Relaxed structures: YNbO4

In YNbO4, every Y atom was replaced by Al, Sc, La or Lu. Each began in the structure of YNbO4, and the atoms and the lattice relaxed within its symmetry.

ScNbO4 (P-4m2), held on the lattice of YNbO4, relaxed in PBE (VASP):
{"group": "P-4m2", "cell": {"a": 3.592, "c": 5.45}, "sites": [["Nb", "1c", 0.5, 0.5, 0.5], ["O", "2g", 0, 0.5, 0.1925], ["O", "2g", 0, 0.5, 0.6553], ["Sc", "1a", 0, 0, 0]]}
